Relaxed structures: Cu2ZnSiSe4

Hydrostatic pressure was applied to Cu2ZnSiSe4. The atoms and the lattice relaxed at each pressure.

Cu2ZnSiSe4 (Pmn21), at 0.5 GPa, relaxed in r2SCAN (VASP):
{"group": "Pmn2_1", "cell": {"a": 7.723, "b": 6.753, "c": 6.439}, "sites": [["Cu", "4b", 0.2473, 0.8266, 0.998], ["Se", "2a", 0, 0.3182, 0.6511], ["Se", "2a", 0, 0.6504, 0.1256], ["Se", "4b", 0.2401, 0.1629, 0.1278], ["Si", "2a", 0, 0.3308, 0.0082], ["Zn", "2a", 0, 0.6514, 0.5079]]}

Cu2ZnSiSe4 (Pmn21), at 0.5 GPa, relaxed in PBEsol (VASP):
{"group": "Pmn2_1", "cell": {"a": 7.699, "b": 6.704, "c": 6.403}, "sites": [["Cu", "4b", 0.2479, 0.8261, 0.998], ["Se", "2a", 0, 0.3167, 0.648], ["Se", "2a", 0, 0.6548, 0.1255], ["Se", "4b", 0.2414, 0.1609, 0.129], ["Si", "2a", 0, 0.3313, 0.0086], ["Zn", "2a", 0, 0.6519, 0.5083]]}

Cu2ZnSiSe4 (Pmn21), at 1 GPa, relaxed in r2SCAN (VASP):
{"group": "Pmn2_1", "cell": {"a": 7.704, "b": 6.737, "c": 6.427}, "sites": [["Cu", "4b", 0.2472, 0.8265, 0.9978], ["Se", "2a", 0, 0.3181, 0.651], ["Se", "2a", 0, 0.6507, 0.1258], ["Se", "4b", 0.2403, 0.1627, 0.1278], ["Si", "2a", 0, 0.3308, 0.0083], ["Zn", "2a", 0, 0.6514, 0.5079]]}

Cu2ZnSiSe4 (Pmn21), at 1 GPa, relaxed in PBEsol (VASP):
{"group": "Pmn2_1", "cell": {"a": 7.681, "b": 6.689, "c": 6.391}, "sites": [["Cu", "4b", 0.2479, 0.826, 0.9978], ["Se", "2a", 0, 0.3166, 0.648], ["Se", "2a", 0, 0.655, 0.1258], ["Se", "4b", 0.2415, 0.1607, 0.129], ["Si", "2a", 0, 0.3313, 0.0086], ["Zn", "2a", 0, 0.6519, 0.5084]]}

Cu2ZnSiSe4 (Pmn21), at 1.5 GPa, relaxed in r2SCAN (VASP):
{"group": "Pmn2_1", "cell": {"a": 7.686, "b": 6.722, "c": 6.415}, "sites": [["Cu", "4b", 0.2472, 0.8264, 0.9976], ["Se", "2a", 0, 0.3181, 0.651], ["Se", "2a", 0, 0.6508, 0.1261], ["Se", "4b", 0.2404, 0.1624, 0.1279], ["Si", "2a", 0, 0.3308, 0.0083], ["Zn", "2a", 0, 0.6515, 0.508]]}

Cu2ZnSiSe4 (Pmn21), at 1.5 GPa, relaxed in PBEsol (VASP):
{"group": "Pmn2_1", "cell": {"a": 7.662, "b": 6.674, "c": 6.379}, "sites": [["Cu", "4b", 0.2478, 0.8259, 0.9975], ["Se", "2a", 0, 0.3166, 0.648], ["Se", "2a", 0, 0.6551, 0.1261], ["Se", "4b", 0.2417, 0.1605, 0.129], ["Si", "2a", 0, 0.3313, 0.0087], ["Zn", "2a", 0, 0.652, 0.5085]]}

Cu2ZnSiSe4 (Pmn21), at 2 GPa, relaxed in r2SCAN (VASP):
{"group": "Pmn2_1", "cell": {"a": 7.669, "b": 6.707, "c": 6.404}, "sites": [["Cu", "4b", 0.2471, 0.8262, 0.9973], ["Se", "2a", 0, 0.3178, 0.651], ["Se", "2a", 0, 0.6509, 0.1263], ["Se", "4b", 0.2406, 0.1623, 0.1279], ["Si", "2a", 0, 0.3307, 0.0085], ["Zn", "2a", 0, 0.6511, 0.5081]]}

Cu2ZnSiSe4 (Pmn21), at 2 GPa, relaxed in PBEsol (VASP):
{"group": "Pmn2_1", "cell": {"a": 7.645, "b": 6.66, "c": 6.368}, "sites": [["Cu", "4b", 0.2477, 0.8257, 0.9973], ["Se", "2a", 0, 0.3167, 0.6479], ["Se", "2a", 0, 0.6551, 0.1264], ["Se", "4b", 0.2418, 0.1602, 0.129], ["Si", "2a", 0, 0.3313, 0.0087], ["Zn", "2a", 0, 0.6523, 0.5087]]}

Cu2ZnSiSe4 (Pmn21), at 2 GPa, relaxed in MS-PBEl (VASP):
{"group": "Pmn2_1", "cell": {"a": 7.696, "b": 6.739, "c": 6.415}, "sites": [["Cu", "4b", 0.2462, 0.8267, 0.9979], ["Se", "2a", 0, 0.316, 0.65], ["Se", "2a", 0, 0.6509, 0.1251], ["Se", "4b", 0.2407, 0.1616, 0.1285], ["Si", "2a", 0, 0.33, 0.0087], ["Zn", "2a", 0, 0.6499, 0.5076]]}
